W4CuAl5 (P4/mmm)

W4CuAl5 was derived from Ru4CuAl5 (P4/mmm) by replacing Ru by W.

The geometry is from r2SCAN (our DFT code, 500 eV cutoff) under symmetry constraints. Single-point runs followed with the hybrid HSE06 (our DFT code). Values from PBEsol (our DFT code) and the machine-learned potential PET-OMat-S follow a separate relaxation.

Computing times, on virtual CPUs of a shared AMD EPYC server
Method | k-points | One run
r2SCAN (our DFT code) | 10×10×2 | 46 s on 1 CPU
r2SCAN (GPAW) | 10×10×2 | not given
PBEsol (our DFT code) | 10×10×2 | 26 s on 1 CPU
MS-PBEl (VASP) | 10×10×2 | not given
TPSS (VASP) | 10×10×2 | not given
HSE06 (our DFT code) | 10×10×2 | 39 s on 4 CPUs
PET-OMat-S | n/a | under 1 s on 1 CPU
One run is the wall time to compute the 10-atom cell from scratch, at fixed geometry with those k-points, plus any analysis of its bands, orbitals and charges, which differs between methods.

A machine-learned potential finds that this structure, once disturbed, distorts and gains at least 133 meV per atom. HSE06 tends to make a metal's bands too wide and its moments too large, so a GGA is often nearer to measurement. The density of states is a broadened average over interpolated bands, and can be 20% or more from the value at the Fermi level itself.

Tetragonal, P4/mmm (No. 123), with a = 3.309 Å, c = 13.753 Å
Al 1d (1/2, 1/2, 1/2), 2h (1/2, 1/2, 0.1006), 2h (1/2, 1/2, 0.2979)
Cu 1a (0, 0, 0)
W 2g (0, 0, 0.2057), 2g (0, 0, 0.3904)

At 0 K, PBEsol finds no imaginary vibration at the zone centre, though PET-OMat-S finds it unstable, with imaginary vibration in a supercell of 40 atoms (down to 63i cm⁻¹). In r2SCAN it is unstable against its elements.

Property | Method and value
Formation energy (eV/atom) | r2SCAN gives 0.148, PBEsol gives 0.153, PET-OMat-S gives 0.147
Volume per atom (Å³) | r2SCAN gives 15.06, PBEsol gives 14.93, PET-OMat-S gives 15.32
Bulk modulus (GPa) | PBEsol gives 164, PET-OMat-S gives 152
Density of states at E_F (states/eV per atom) | r2SCAN gives 0.55, HSE06 gives 0.43, PBEsol gives 0.63
Highest phonon at Γ (cm⁻¹) | PBEsol gives 356, PET-OMat-S gives 346

It has no band gap in r2SCAN, and the states at the Fermi level are mainly W d. It has none in HSE06 either.